Relaxed structures: Nb2CIn

In Nb2CIn, every In atom was replaced by Al, Ga or Ge. Each began in the structure of Nb2CIn, and the atoms and the lattice relaxed within its symmetry.

Nb2CIn (P63/mmc), relaxed in vdW-DF-cx (Quantum ESPRESSO):
{"group": "P6_3/mmc", "cell": {"a": 3.163, "c": 14.336}, "sites": [["C", "2a", 0, 0, 0], ["In", "2d", "1/3", "2/3", 0.75], ["Nb", "4f", "1/3", "2/3", 0.083]]}

Nb2CIn (P63/mmc), relaxed in r2SCAN+SOC (our DFT code):
{"group": "P6_3/mmc", "cell": {"a": 3.182, "c": 14.44}, "sites": [["C", "2a", 0, 0, 0], ["In", "2d", "1/3", "2/3", 0.75], ["Nb", "4f", "1/3", "2/3", 0.0824]]}

Nb2CGe (P63/mmc), relaxed in vdW-DF-cx (Quantum ESPRESSO):
{"group": "P6_3/mmc", "cell": {"a": 3.226, "c": 12.507}, "sites": [["C", "2a", 0, 0, 0], ["Ge", "2d", "1/3", "2/3", 0.75], ["Nb", "4f", "1/3", "2/3", 0.0932]]}

Nb2CGe (P63/mmc), relaxed in r2SCAN+SOC (our DFT code):
{"group": "P6_3/mmc", "cell": {"a": 3.262, "c": 12.469}, "sites": [["C", "2a", 0, 0, 0], ["Ge", "2d", "1/3", "2/3", 0.75], ["Nb", "4f", "1/3", "2/3", 0.0931]]}

Nb2CGe (P63/mmc), held on the lattice of Nb2CIn, relaxed in r2SCAN (our DFT code):
{"group": "P6_3/mmc", "cell": {"a": 3.182, "c": 14.445}, "sites": [["C", "2a", 0, 0, 0], ["Ge", "2d", "1/3", "2/3", 0.75], ["Nb", "4f", "1/3", "2/3", 0.0859]]}

Nb2CGe (P63/mmc), held on the lattice of Nb2CIn, relaxed in PBEsol (our DFT code):
{"group": "P6_3/mmc", "cell": {"a": 3.159, "c": 14.335}, "sites": [["C", "2a", 0, 0, 0], ["Ge", "2d", "1/3", "2/3", 0.75], ["Nb", "4f", "1/3", "2/3", 0.086]]}

Nb2CGe (P63/mmc), held on the lattice of Nb2CIn, relaxed in r2SCAN+SOC (our DFT code):
{"group": "P6_3/mmc", "cell": {"a": 3.182, "c": 14.44}, "sites": [["C", "2a", 0, 0, 0], ["Ge", "2d", "1/3", "2/3", 0.75], ["Nb", "4f", "1/3", "2/3", 0.086]]}
